Relaxed structures: YZr2Cu9

One point defect at a time was put into YZr2Cu9: Cu vacancy (site 1 of 3); Zr-on-Cu antisite (site 1 of 3); Cu vacancy (site 3 of 3). The perfect cell has 36 atoms. Its lattice was held, and the atoms relaxed.

YZr2Cu9 (R-3m), relaxed in r2SCAN:
{"group": "R-3m", "cell": {"a": 5.019, "c": 24.244}, "sites": [["Cu", "3b", 0, 0, 0.5], ["Cu", "6c", 0, 0, 0.332], ["Cu", "18h", 0.001, 0.5005, 0.0836], ["Y", "3a", 0, 0, 0], ["Zr", "6c", 0, 0, 0.1515]]}

YZr2Cu9 (R-3m), relaxed in PBEsol:
{"group": "R-3m", "cell": {"a": 4.98, "c": 24.135}, "sites": [["Cu", "3b", 0, 0, 0.5], ["Cu", "6c", 0, 0, 0.3321], ["Cu", "18h", 0.0006, 0.5003, 0.0837], ["Y", "3a", 0, 0, 0], ["Zr", "6c", 0, 0, 0.1512]]}

A neutral Cu vacancy (site 1 of 3) in YZr2Cu9 (R-3m), 36-atom cell, relaxed in r2SCAN:
{"group": "C2/m", "cell": {"a": 8.694, "b": 15.058, "c": 8.585, "beta": 109.73}, "sites": [["Cu", "4h", 0, 0.1665, 0.5], ["Cu", "4i", 0.0841, 0.5, 0.2581], ["Cu", "4i", 0.1663, 0.5, 0.0001], ["Cu", "8j", 0.0856, 0.1662, 0.2526], ["Cu", "8j", 0.1624, 0.4178, 0.7413], ["Cu", "8j", 0.1659, 0.2508, 0.7472], ["Cu", "8j", 0.1673, 0.0829, 0.7483], ["Cu", "8j", 0.1675, 0.1665, 0.002], ["Y", "2a", 0, 0, 0], ["Y", "4g", 0, 0.3333, 0], ["Zr", "4i", 0.1407, 0, 0.4322], ["Zr", "8j", 0.1459, 0.3322, 0.4334]]}

A neutral Cu vacancy (site 1 of 3) in YZr2Cu9 (R-3m), 36-atom cell, relaxed in PBEsol:
{"group": "C2/m", "cell": {"a": 8.626, "b": 14.94, "c": 8.543, "beta": 109.67}, "sites": [["Cu", "4h", 0, 0.1665, 0.5], ["Cu", "4i", 0.0844, 0.5, 0.2586], ["Cu", "4i", 0.1661, 0.5, 0.9999], ["Cu", "8j", 0.0856, 0.1662, 0.2528], ["Cu", "8j", 0.1622, 0.4177, 0.7405], ["Cu", "8j", 0.1659, 0.2507, 0.7471], ["Cu", "8j", 0.1673, 0.0828, 0.7482], ["Cu", "8j", 0.1677, 0.1664, 0.0023], ["Y", "2a", 0, 0, 0], ["Y", "4g", 0, 0.3332, 0], ["Zr", "4i", 0.1411, 0, 0.4324], ["Zr", "8j", 0.1457, 0.3323, 0.4334]]}

A neutral Zr-on-Cu antisite (site 1 of 3) in YZr2Cu9 (R-3m), 36-atom cell, relaxed in r2SCAN:
{"group": "C2/m", "cell": {"a": 8.694, "b": 15.058, "c": 8.585, "beta": 109.73}, "sites": [["Cu", "4h", 0, 0.1655, 0.5], ["Cu", "4i", 0.0856, 0.5, 0.2379], ["Cu", "4i", 0.1739, 0.5, 0.9973], ["Cu", "8j", 0.0852, 0.1677, 0.2529], ["Cu", "8j", 0.1614, 0.171, 0.9988], ["Cu", "8j", 0.1641, 0.0829, 0.7519], ["Cu", "8j", 0.1677, 0.2489, 0.7483], ["Cu", "8j", 0.1733, 0.4123, 0.7581], ["Y", "2a", 0, 0, 0], ["Y", "4g", 0, 0.3377, 0], ["Zr", "2d", 0, 0.5, 0.5], ["Zr", "4i", 0.141, 0, 0.444], ["Zr", "8j", 0.1466, 0.3273, 0.4327]]}

A neutral Zr-on-Cu antisite (site 1 of 3) in YZr2Cu9 (R-3m), 36-atom cell, relaxed in PBEsol:
{"group": "C2/m", "cell": {"a": 8.626, "b": 14.94, "c": 8.543, "beta": 109.67}, "sites": [["Cu", "4h", 0, 0.1656, 0.5], ["Cu", "4i", 0.0847, 0.5, 0.2377], ["Cu", "4i", 0.174, 0.5, 0.9983], ["Cu", "8j", 0.0852, 0.1676, 0.2531], ["Cu", "8j", 0.1617, 0.1708, 0.9988], ["Cu", "8j", 0.1643, 0.083, 0.7512], ["Cu", "8j", 0.1674, 0.2492, 0.7478], ["Cu", "8j", 0.1732, 0.4127, 0.7585], ["Y", "2a", 0, 0, 0], ["Y", "4g", 0, 0.3372, 0], ["Zr", "2d", 0, 0.5, 0.5], ["Zr", "4i", 0.1417, 0, 0.444], ["Zr", "8j", 0.1471, 0.328, 0.4341]]}

A neutral Cu vacancy (site 3 of 3) in YZr2Cu9 (R-3m), 36-atom cell, relaxed in r2SCAN:
35
Lattice="-2.5097 1.4489 8.0812 7.529 -4.3469 0 0 8.6937 0" pbc="T T T"
Y 7.507 -4.334 0.045
Cu 5.012 -2.894 0.027
Y 5.042 0.013 0.026
Cu 2.508 1.435 0.005
Y 2.51 4.321 0.026
Cu 0.011 5.804 0.005
Cu 3.773 -2.178 2.01
Cu 6.294 -2.191 2.039
Cu 2.514 0.009 2.022
Cu 1.256 2.182 2.018
Cu 3.768 2.197 2.019
Cu 6.267 2.169 2.018
Cu -0.018 4.332 2.019
Cu 5.045 4.339 2.039
Cu 1.25 6.512 2.022
Zr 4.862 -0.098 3.638
Zr 2.516 4.532 3.638
Zr 0.195 -0.112 3.717
Cu 0.006 2.884 4.04
Cu 5.035 2.9 4.04
Cu 2.506 -1.447 4.06
Zr 2.532 1.656 4.42
Zr -0.168 5.673 4.42
Zr 5.182 -2.992 4.454
Cu 4.991 1.447 6.048
Cu -1.289 3.599 6.045
Cu 1.242 3.648 6.048
Cu 3.767 3.663 6.045
Cu 3.69 -0.717 6.059
Cu 0.036 1.425 6.057
Cu 2.466 5.856 6.059
Cu -1.216 7.95 6.057
Cu 0.013 -0.008 8.036
Cu 5.004 -0.009 8.033
Cu 2.51 4.364 8.033

A neutral Cu vacancy (site 3 of 3) in YZr2Cu9 (R-3m), 36-atom cell, relaxed in PBEsol:
35
Lattice="-2.49 1.4376 8.045 7.47 -4.3128 0 0 8.6256 0" pbc="T T T"
Y 7.455 -4.304 0.038
Cu 4.968 -2.868 0.021
Y 4.999 0.014 0.023
Cu 2.489 1.425 0.007
Y 2.487 4.289 0.023
Cu 0.01 5.757 0.007
Cu 3.745 -2.162 2.008
Cu 6.243 -2.177 2.03
Cu 2.496 0.007 2.015
Cu 1.247 2.165 2.012
Cu 3.737 2.179 2.013
Cu 6.219 2.15 2.012
Cu -0.019 4.3 2.013
Cu 5.007 4.307 2.03
Cu 1.242 6.461 2.015
Zr 4.844 -0.085 3.626
Zr 2.496 4.473 3.626
Zr 0.17 -0.098 3.696
Cu 2.482 -1.433 4.038
Cu 0.005 2.862 4.024
Cu 4.994 2.877 4.024
Zr 5.117 -2.954 4.431
Zr 2.509 1.616 4.4
Zr -0.145 5.645 4.4
Cu 3.659 -0.704 6.028
Cu 0.04 1.408 6.027
Cu 4.955 1.436 6.021
Cu -1.278 3.571 6.018
Cu 1.233 3.616 6.021
Cu 3.739 3.634 6.018
Cu 2.44 5.809 6.028
Cu -1.199 7.887 6.027
Cu 0.025 -0.014 7.997
Cu 4.963 -0.01 8
Cu 2.49 4.332 8
